Relaxed structures: Cd3SSe2

In Cd3SSe2, a fraction x of the Cd atoms was replaced by Hg. Every composition used one cell of 12 atoms with 6 of these sites, and the atoms and the lattice relaxed.

Cd3SSe2 (Cc), relaxed in r2SCAN (VASP):
{"group": "Cc", "cell": {"a": 7.411, "b": 12.841, "c": 7.408, "beta": 109.44}, "sites": [["Cd", "4a", 0.4843, 0.0836, 0.4877], ["Cd", "4a", 0.4972, 0.2561, 0.9883], ["Cd", "4a", 0.5, 0.4219, 0.5003], ["S", "4a", 0.1188, 0.0814, 0.3667], ["Se", "4a", 0.1183, 0.2479, 0.8676], ["Se", "4a", 0.1196, 0.416, 0.3674]]}

Cd3SSe2 (Cc), relaxed in PBEsol (VASP):
{"group": "Cc", "cell": {"a": 7.351, "b": 12.738, "c": 7.348, "beta": 109.43}, "sites": [["Cd", "4a", 0.0002, 0.078, 0.0005], ["Cd", "4a", 0.484, 0.0834, 0.4876], ["Cd", "4a", 0.4972, 0.2563, 0.9881], ["S", "4a", 0.1188, 0.0813, 0.3667], ["Se", "4a", 0.1182, 0.248, 0.8676], ["Se", "4a", 0.1197, 0.4158, 0.3674]]}

Cd5HgS2Se4 (P1), relaxed in PBEsol (VASP):
12
Lattice="3.6818 -6.3792 0 3.6816 6.3791 -0.0013 -2.4496 -0.0007 6.9407" pbc="T T T"
Cd 3.771 -1.064 0.079
Cd 3.672 3.272 0.075
Se 2.479 -3.2 0.925
S 6.154 -1.052 0.93
Se 2.493 1.074 0.926
Cd 2.456 5.378 3.468
Cd 2.448 -3.268 3.556
Cd 2.541 1.062 3.561
Se 1.249 -1.074 4.389
S 4.937 1.036 4.377
Se 1.26 3.212 4.388
Hg 1.236 -5.381 6.94

Cd3Hg3S2Se4 (P1), relaxed in PBEsol (VASP):
12
Lattice="3.6937 -6.3999 0.0004 3.6917 6.3987 0.0005 -2.4548 0.0004 6.961" pbc="T T T"
Hg 3.772 -1.055 0.086
Hg 3.68 3.289 0.086
Se 2.504 -3.236 0.912
S 6.183 -1.025 0.938
Se 2.465 1.086 0.939
Cd 2.464 5.399 3.476
Hg 2.461 -3.29 3.564
Cd 2.559 1.063 3.575
Se 1.252 -1.073 4.393
S 4.947 1.021 4.414
Se 1.283 3.223 4.395
Cd 1.24 -5.406 6.949

CdHg5S2Se4 (P1), relaxed in PBEsol (VASP):
12
Lattice="3.7031 -6.4218 0.0016 3.7025 6.4215 0.0011 -2.4599 -0.0002 6.9811" pbc="T T T"
Hg 3.789 -1.07 0.092
Hg 3.695 3.303 0.082
Se 2.504 -3.241 0.923
S 6.196 -1.041 0.947
Se 2.494 1.087 0.928
Cd 2.472 5.421 3.484
Hg 2.465 -3.297 3.577
Hg 2.553 1.067 3.586
Se 1.247 -1.086 4.416
S 4.972 1.03 4.417
Se 1.278 3.248 4.411
Hg 1.25 -5.424 6.972

Hg3SSe2 (Cc), relaxed in PBEsol (VASP):
{"group": "Cc", "cell": {"a": 7.418, "b": 12.861, "c": 7.414, "beta": 109.4}, "sites": [["Hg", "4a", 0.4843, 0.0832, 0.4869], ["Hg", "4a", 0.4973, 0.2567, 0.9882], ["Hg", "4a", 0.4998, 0.4218, 0.5011], ["S", "4a", 0.119, 0.0811, 0.3669], ["Se", "4a", 0.1183, 0.248, 0.8677], ["Se", "4a", 0.1195, 0.4155, 0.3671]]}
